Magnetic moments of NbFeAl (Cm)

The starting structure is Materials Project mp-1220549.

Method
VASP relaxed the atoms and the lattice in PBE, with PBE PAW potentials (Al, Fe_pv, Nb_pv), a 520 eV cutoff, Gaussian smearing of 0.1 eV and 6×6×2 k-points along the computed cell's own vectors. The spins are collinear and spin–orbit coupling is left out, so no moment has an orbital part. An atom's moment is the part within a sphere round it, so the atoms' moments needn't add up to the cell's. In a test, such moments on V to Ni lay typically 0.2 to 0.4 μB from measured ordered moments. In a test, a search of spin orders like the one below ended with antiparallel spins for three in four known antiferromagnets, and with parallel ones for seven in eight ferromagnets.

Computing times, on virtual CPUs of a shared Intel Xeon server
Method | k-points | Work | Runs | Total CPU time
PBE (VASP) | 6×6×2 | 1 cell of 24 atoms, relaxed | 7 | 6.8 h
A total includes any relaxation, mostly from another method's geometry, and further runs for band edges, spin states, other properties or references, whose cells and meshes can differ.

The relaxed crystal lies within 0.1 Å of the higher symmetry Amm2. In a test of crystals so near a higher symmetry, about one in twenty had stopped over 1 meV per atom short of its minimum. The PBE formation energy is against the pure elements, each relaxed by the same method, and has no fitted corrections. In a test on known compounds, such values lay typically 0.05 eV per atom from measured enthalpies, and over 0.18 in one case of ten. It doesn't show whether the crystal is stable against other compounds.

Structure
The crystal is monoclinic (Cm). Its 24-atom cell in POSCAR format:
NbFeAl
1.0
-0.0018 2.4985 -4.2523
-0.0018 -2.4985 -4.2523
-16.3297 0 -0.0067
Al Fe Nb
8 8 8
Direct
0.0084 0.0084 0.8791
0.0052 0.0052 0.6205
0.6525 0.1645 0.7505
0.1645 0.6525 0.7505
0.0084 0.0084 0.3791
0.0052 0.0052 0.1205
0.6525 0.1645 0.2505
0.1645 0.6525 0.2505
0.1628 0.1628 0.7485
0.3501 0.828 0
0.828 0.3501 0
0.8298 0.8298 0.9998
0.1628 0.1628 0.2485
0.3501 0.828 0.5
0.828 0.3501 0.5
0.8298 0.8298 0.4998
0.6655 0.6655 0.8478
0.3359 0.3359 0.9102
0.3328 0.3328 0.5904
0.6636 0.6636 0.6527
0.6655 0.6655 0.3478
0.3359 0.3359 0.4102
0.3328 0.3328 0.0904
0.6636 0.6636 0.1527

Spin moments in μB, in the same order of atoms:
PBE: −0.02 0.01 −0.01 −0.01 0.02 −0.01 0.01 0.01 1.54 1.64 1.64 1.77 −1.54 −1.64 −1.64 −1.77 −0.01 −0.08 0.15 0.05 0.01 0.08 −0.15 −0.05

Results
Property | Method and value
Net spin moment of the 24-atom cell | PBE gives 0.00 μB
Formation energy | PBE gives −0.324 eV/atom
Volume | PBE gives 14.46 Å³ per atom

In PBE the state given has antiparallel spins that cancel, and no gap or one of under 0.1 eV. Its spins started with sizes of 3 μB on Fe. The cell was doubled to hold this order. The crystal was first relaxed from a start with parallel spins, and two other patterns of signs were then tried at that geometry. The lower lay 10 meV per atom of Fe below the first state, so it was relaxed in its turn and is the one given. The first had parallel spins, with a net moment of 12.50 μB for this cell. An order that wasn't tried may lie lower. The relaxation kept the symmetry of the atoms and their starting spins. Any distortions of under 0.02 Å were then averaged out. The crystal started in the space group Amm2 and ended in Cm. That change may belong to this one state at 0 K, and need not be seen in a sample.